Relaxed structures: MnNiSe2O8

One point defect at a time was put into MnNiSe2O8: O vacancy (3-fold site); Se vacancy. The perfect cell has 36 atoms. Its lattice was held, and the atoms relaxed.

A neutral Se vacancy in MnNiSe2O8 (P-3m1), 36-atom cell, spin-polarized, not the ground state, relaxed in PBEsol (doubtful):
{"group": "R3", "cell": {"a": 9.289, "c": 18.221}, "sites": [["Mn", "9b", 0.0019, 0.6752, 0.8295], ["Ni", "9b", 0.0019, 0.6741, 0.6717], ["O", "3a", 0, 0, 0.1885], ["O", "3a", 0, 0, 0.5302], ["O", "3a", 0, 0, 0.8089], ["O", "9b", 0.0029, 0.5121, 0.9258], ["O", "9b", 0.003, 0.8281, 0.4135], ["O", "9b", 0.0052, 0.5131, 0.5828], ["O", "9b", 0.0114, 0.8074, 0.7606], ["O", "9b", 0.0194, 0.3452, 0.1414], ["O", "9b", 0.0228, 0.8402, 0.0727], ["O", "9b", 0.1665, 0.8269, 0.5935], ["Se", "3a", 0, 0, 0.0998], ["Se", "3a", 0, 0, 0.4418], ["Se", "9b", 0.0041, 0.3342, 0.2294]]}

A neutral Se vacancy in MnNiSe2O8 (P-3m1), 36-atom cell, spin-polarized, not the ground state, relaxed in r2SCAN+rVV10 (doubtful):
{"group": "R3", "cell": {"a": 9.25, "c": 18.324}, "sites": [["Mn", "9b", 0.0006, 0.6723, 0.8291], ["Ni", "9b", 0.001, 0.6765, 0.6712], ["O", "3a", 0, 0, 0.1898], ["O", "3a", 0, 0, 0.5255], ["O", "3a", 0, 0, 0.8201], ["O", "9b", 0.0013, 0.508, 0.9264], ["O", "9b", 0.0034, 0.8065, 0.7628], ["O", "9b", 0.006, 0.5098, 0.5852], ["O", "9b", 0.0079, 0.834, 0.0742], ["O", "9b", 0.0206, 0.3381, 0.1417], ["O", "9b", 0.1644, 0.6697, 0.0763], ["O", "9b", 0.1654, 0.8279, 0.5899], ["Se", "3a", 0, 0, 0.1021], ["Se", "3a", 0, 0, 0.4379], ["Se", "9b", 0.0003, 0.3371, 0.8954]]}
